Hexagonal NiBN2 from first principles

This crystal was built from FeBN2 (P-6m2; itself made from BN by substitution) by replacing Fe by Ni.

Our DFT code relaxed the cell in rVV10, with our DFT code's soft PAW datasets, plane waves to 420 eV, Gaussian smearing of 0.1 eV. A copy was also relaxed with LDA (VASP).

Computing times, on virtual CPUs of a shared Intel Xeon (Granite Rapids) server
Method | k-points | One run
rVV10 (our DFT code) | 15×15×6 | 20 s on 1 CPU
LDA (VASP) | 15×15×6 | not given
r2SCAN (our DFT code) | 15×15×6 | 22 s on 1 CPU
One run is the wall time to compute the 4-atom cell from scratch, at fixed geometry with those k-points, plus any analysis of its bands, orbitals and charges, which differs between methods.

A machine-learned potential finds that this structure, once disturbed, distorts and gains at least 491 meV per atom. The density of states is a broadened average over interpolated bands, and can be 20% or more from the value at the Fermi level itself. rVV10: This metal's phonons change too much with the k-mesh or smearing to give. The properties listed below are for a state with no moment on Ni. The Fermi velocity is from interpolated bands, which at times puts it 10 to 20% too low. The geometry comes from the rVV10 functional, which tends to make lattice constants too large, by up to about 3%.

The crystal is hexagonal (P-6m2). Its primitive cell in JSON:
{"lattice_angstrom": [[2.8552, 0.0, 0.0], [-1.4276, 2.4726, 0.0], [0.0, 0.0, 6.613]], "species": ["B", "N", "N", "Ni"], "fractional": [[0.0, 0.0, 0.5], [0.6667, 0.3333, 0.0], [0.3333, 0.6667, 0.5], [0.0, 0.0, 0.0]]}

Property | Method and value
Formation energy (eV/atom) | rVV10 gives 0.272, LDA gives 0.079
Volume per atom (Å³) | rVV10 gives 11.67, LDA gives 10.65
Density of states at E_F (states/eV per atom) | rVV10 gives 0.40, LDA gives 0.37
Mean Fermi velocity (10⁵ m/s) | rVV10 gives 3.6, LDA gives 3.8

It has no band gap in rVV10, and the states at the Fermi level are mainly N p and Ni d. With 20×20×8 k-points in place of 15×15×6, rVV10 gives a mean Fermi velocity of 3.9 × 10⁵ m/s.

At 0 K, rVV10 finds it unstable, with imaginary vibration at the zone centre (down to 535i cm⁻¹). In rVV10 it is unstable against its elements.